Relaxed structures: Ti5Mo2C7

The amount of V in Ti5Mo2C7 was varied, by putting it in place of one Ti atom (site 1 of 3) in cells of 42 and 14 atoms. In each cell the atoms and the lattice relaxed.

Ti5Mo2C7 (R-3m), relaxed in PBEsol:
{"group": "R-3m", "cell": {"a": 3.035, "c": 52.402}, "sites": [["C", "3b", 0, 0, 0.5], ["C", "6c", 0, 0, 0.0711], ["C", "6c", 0, 0, 0.215], ["C", "6c", 0, 0, 0.3571], ["Mo", "6c", 0, 0, 0.1419], ["Ti", "3a", 0, 0, 0], ["Ti", "6c", 0, 0, 0.2861], ["Ti", "6c", 0, 0, 0.428]]}

Ti5Mo2C7 (R-3m), relaxed in HSE06:
{"group": "R-3m", "cell": {"a": 3.037, "c": 52.523}, "sites": [["C", "3b", 0, 0, 0.5], ["C", "6c", 0, 0, 0.0712], ["C", "6c", 0, 0, 0.2149], ["C", "6c", 0, 0, 0.3571], ["Mo", "6c", 0, 0, 0.1418], ["Ti", "3a", 0, 0, 0], ["Ti", "6c", 0, 0, 0.286], ["Ti", "6c", 0, 0, 0.4282]]}

V substituting for Ti (site 1 of 3) in Ti5Mo2C7 (R-3m), 6.67% V, relaxed in r2SCAN:
42
Lattice="4.5793 -2.6439 -0.0003 0.0001 5.2879 0.0002 -1.5273 0.8818 17.5544" pbc="T T T"
Ti 0 0 0.009
Ti 3.053 0 0.009
Ti 1.527 2.644 0.009
C 1.526 -0.881 1.267
C 0 1.763 1.267
C 3.053 1.763 1.274
Ti 3.053 -1.761 2.511
Ti 1.525 0.88 2.511
Ti 0.002 3.524 2.51
C 3.053 0.025 3.776
C 1.548 2.632 3.776
C -0.021 5.276 3.776
Ti 1.526 -0.881 5.001
Ti 0 1.763 5.001
V 3.053 1.763 5.007
C 1.536 0.887 6.214
C -0.01 3.531 6.214
C 3.053 3.514 6.214
Mo 3.053 0.023 7.435
Mo 1.547 2.632 7.436
Mo -0.02 5.277 7.435
C 1.526 -0.881 8.762
C -0.001 1.763 8.763
C 3.053 1.763 8.758
Mo 3.052 -1.739 10.074
Mo 1.506 0.871 10.074
Mo 0.019 3.514 10.074
C 0 0.001 11.306
C 3.052 -0.001 11.306
C 1.525 2.645 11.306
Ti 3.052 1.763 12.548
Ti 1.526 -0.881 12.566
Ti -0.001 1.763 12.566
C 3.052 -1.76 13.806
C 1.524 0.881 13.806
C 0.001 3.525 13.806
Ti 3.052 0.001 15.064
Ti 1.526 2.644 15.065
Ti -0.001 5.288 15.064
C 1.525 -0.881 16.315
C -0.001 1.763 16.315
C 3.052 1.763 16.313

V substituting for Ti (site 1 of 3) in Ti5Mo2C7 (R-3m), 6.67% V, relaxed in PBEsol:
42
Lattice="4.5455 -2.6243 -0.0004 0.0003 5.2492 0.0002 -1.5163 0.8754 17.4261" pbc="T T T"
Ti 0 0 0.009
Ti 3.03 0 0.009
Ti 1.516 2.624 0.009
C 1.515 -0.875 1.257
C 0 1.75 1.257
C 3.031 1.75 1.264
Ti 3.03 -1.747 2.491
Ti 1.513 0.874 2.491
Ti 0.003 3.498 2.491
C 3.03 0.024 3.746
C 1.536 2.612 3.747
C -0.021 5.237 3.747
Ti 1.515 -0.875 4.96
Ti 0 1.75 4.961
V 3.031 1.75 4.973
C 1.526 0.881 6.163
C -0.011 3.506 6.162
C 3.031 3.487 6.163
Mo 3.032 0.007 7.384
Mo 1.52 2.622 7.383
Mo -0.005 5.245 7.385
C 1.515 -0.874 8.699
C -0.001 1.75 8.699
C 3.03 1.75 8.693
Mo 3.028 -1.738 9.999
Mo 1.504 0.871 10
Mo 0.009 3.494 10
C -0.001 0.001 11.228
C 3.029 0.001 11.228
C 1.514 2.625 11.229
Ti 1.514 -0.874 12.471
Ti -0.001 1.75 12.472
Ti 3.029 1.75 12.463
C 3.029 -1.748 13.707
C 1.513 0.875 13.707
C 0 3.5 13.707
Ti -0.001 0.001 14.955
Ti 3.029 0.001 14.954
Ti 1.514 2.625 14.956
C 1.514 -0.874 16.196
C -0.001 1.75 16.196
C 3.03 1.75 16.194

V substituting for Ti (site 1 of 3) in Ti5Mo2C7 (R-3m), 20% V, relaxed in r2SCAN:
14
Lattice="-3.0419 0 0 1.521 -2.6344 0 1.521 0.8781 17.4844" pbc="T T T"
Ti 0 0 0.03
C -1.521 -0.878 1.304
Ti 0 -1.756 2.537
C 0 0 3.813
V -1.521 -0.878 5.01
C 0 -1.756 6.133
Mo 0 0 7.346
C -1.521 -0.878 8.683
Mo 0 -1.756 10.006
C 0 0 11.246
Ti 1.521 -0.878 12.505
C 0 -1.756 13.751
Ti 0 0 15.016
C 1.521 -0.878 16.268

V substituting for Ti (site 1 of 3) in Ti5Mo2C7 (R-3m), 20% V, relaxed in PBEsol:
14
Lattice="-3.0192 0 0 1.5096 -2.6147 0 1.5096 0.8716 17.3679" pbc="T T T"
Ti 0 0 0.031
C -1.51 -0.872 1.293
Ti 0 -1.743 2.518
C 0 0 3.785
V -1.51 -0.872 4.97
C 0 -1.743 6.085
Mo 0 0 7.302
C -1.51 -0.872 8.625
Mo 0 -1.743 9.939
C 0 0 11.178
Ti 1.51 -0.872 12.426
C 0 -1.743 13.662
Ti 0 0 14.919
C 1.51 -0.872 16.16

V substituting for Ti (site 1 of 3) in Ti5Mo2C7 (R-3m), 20% V, relaxed in HSE06:
14
Lattice="-3.0234 0 0 1.5117 -2.6184 0 1.5117 0.8728 17.3566" pbc="T T T"
Ti 0 0 0.033
C -1.512 -0.873 1.302
Ti 0 -1.746 2.529
C 0 0 3.798
V -1.512 -0.873 4.991
C 0 -1.746 6.083
Mo 0 0 7.28
C -1.512 -0.873 8.618
Mo 0 -1.746 9.924
C 0 0 11.158
Ti 1.512 -0.873 12.403
C 0 -1.746 13.647
Ti 0 0 14.902
C 1.512 -0.873 16.151
